Relaxed structures: SnS2

In SnS2, a fraction x of the Sn atoms was replaced by Ge. Every composition used one cell of 12 atoms with 4 of these sites, and the atoms and the lattice relaxed.

SnS2 (Pna21), relaxed in r2SCAN+D3(BJ)-ATM (our DFT code):
{"group": "Pna2_1", "cell": {"a": 6.466, "b": 8.091, "c": 6.281}, "sites": [["S", "4a", 0.0628, 0.1336, 0.3852], ["S", "4a", 0.0648, 0.6253, 0.3693], ["Sn", "4a", 0.0857, 0.1228, 0.0015]]}

SnS2 (Pna21), relaxed in PBEsol+D3(BJ) (SIESTA) (doubtful: it relaxed to a cell whose proportions differ from the given one's by over 8%):
{"group": "Pna2_1", "cell": {"a": 6.337, "b": 7.542, "c": 6.1}, "sites": [["S", "4a", 0.0437, 0.6126, 0.3497], ["S", "4a", 0.0691, 0.1559, 0.4007], ["Sn", "4a", 0.1039, 0.1181, 0.0056]]}

Sn3GeS8 (P1), relaxed in PBEsol (our DFT code):
12
Lattice="-6.3132 0.0134 0.02 0.0175 -8.1134 -0.0147 -0.0195 0.011 6.1481" pbc="T T T"
Sn -3.68 -2.968 0.015
S -0.39 -1.152 2.221
S -3.514 -7.127 2.272
S -0.346 -5.066 2.319
S -3.615 -2.956 2.432
Sn -5.789 -7.177 3.072
Sn -2.629 -5.044 3.096
S -5.966 -2.823 5.302
S -2.616 -0.956 5.347
S -5.944 -7.147 5.502
S -2.894 -5.124 5.501
Ge -0.529 -0.981 6.138

Sn3GeS8 (P1), relaxed in PBEsol+D3(BJ) (SIESTA) (doubtful: it relaxed to a cell whose proportions differ from the given one's by over 8%):
12
Lattice="-6.2602 0.0161 0.0232 0.0218 -7.4995 -0.0229 -0.0228 0.0168 6.0276" pbc="T T T"
Sn -3.727 -2.761 0.018
Ge -0.576 -0.901 0.014
S -3.404 -6.711 2.13
S -0.25 -4.541 2.183
S -0.511 -1.176 2.253
S -3.669 -2.601 2.444
Sn -5.651 -6.638 3.036
Sn -2.511 -4.643 3.043
S -6.004 -2.715 5.117
S -2.658 -0.762 5.147
S -5.812 -6.46 5.474
S -2.795 -4.891 5.452

SnGeS4 (Pc), relaxed in PBEsol (our DFT code):
{"group": "Pc", "cell": {"a": 6.073, "b": 6.209, "c": 10.021, "beta": 126.86}, "sites": [["Ge", "2a", 0.8789, 0.3277, 0.3768], ["S", "2a", 0.0159, 0.1786, 0.6164], ["S", "2a", 0.2256, 0.2957, 0.3572], ["S", "2a", 0.5062, 0.1953, 0.1426], ["S", "2a", 0.7622, 0.3339, 0.883], ["Sn", "2a", 0.6232, 0.1715, 0.624]]}

SnGeS4 (Pc), relaxed in r2SCAN+D3(BJ)-ATM (our DFT code):
{"group": "Pc", "cell": {"a": 6.105, "b": 6.241, "c": 10.006, "beta": 127.2}, "sites": [["Ge", "2a", 0.8786, 0.3285, 0.3765], ["S", "2a", 0.0128, 0.1818, 0.6161], ["S", "2a", 0.2249, 0.3005, 0.3593], ["S", "2a", 0.5095, 0.1932, 0.1416], ["S", "2a", 0.7626, 0.3362, 0.8824], ["Sn", "2a", 0.6236, 0.1717, 0.624]]}

SnGeS4 (Pc), relaxed in PBEsol+D3(BJ) (SIESTA):
{"group": "Pc", "cell": {"a": 5.965, "b": 6.157, "c": 9.501, "beta": 128.21}, "sites": [["Ge", "2a", 0.8825, 0.3379, 0.3782], ["S", "2a", 0.0415, 0.1624, 0.6306], ["S", "2a", 0.2209, 0.3148, 0.3413], ["S", "2a", 0.4785, 0.2073, 0.1269], ["S", "2a", 0.7641, 0.3247, 0.8998], ["Sn", "2a", 0.6246, 0.1606, 0.6233]]}

SnGe3S8 (P1), relaxed in PBEsol (our DFT code):
12
Lattice="-6.1124 -0.0009 -0.0004 -0.0012 -7.9404 0.0127 0.0004 -0.0095 5.9772" pbc="T T T"
Sn -0.476 -0.994 0.01
S -3.553 -6.814 2.235
S -0.5 -5.069 2.193
S -3.293 -2.972 2.229
S -0.307 -0.947 2.433
Ge -5.649 -6.896 3.031
Ge -2.595 -4.949 2.983
S -2.613 -4.958 5.231
S -2.77 -1.125 5.217
S -5.75 -6.811 5.257
S -5.642 -3.108 5.268
Ge -3.53 -3.07 5.969

SnGe3S8 (P1), relaxed in PBEsol+D3(BJ) (SIESTA):
12
Lattice="-6.0767 -0.0129 -0.002 -0.0169 -7.3959 0.02 0.002 -0.0146 5.8822" pbc="T T T"
Ge -3.574 -2.862 0.015
Sn -0.552 -0.922 0.017
S -3.481 -6.477 2.132
S -0.454 -4.609 2.095
S -3.386 -2.651 2.266
S -0.397 -1.004 2.453
Ge -5.569 -6.446 2.99
Ge -2.538 -4.614 2.959
S -5.658 -3.034 5.104
S -2.829 -0.933 5.062
S -5.613 -6.261 5.231
S -2.499 -4.728 5.22

GeS2 (Pna21), relaxed in PBEsol+D3(BJ) (SIESTA):
{"group": "Pna2_1", "cell": {"a": 5.982, "b": 7.303, "c": 5.817}, "sites": [["Ge", "4a", 0.0835, 0.1232, 0.003], ["S", "4a", 0.0661, 0.618, 0.362], ["S", "4a", 0.073, 0.1409, 0.391]]}
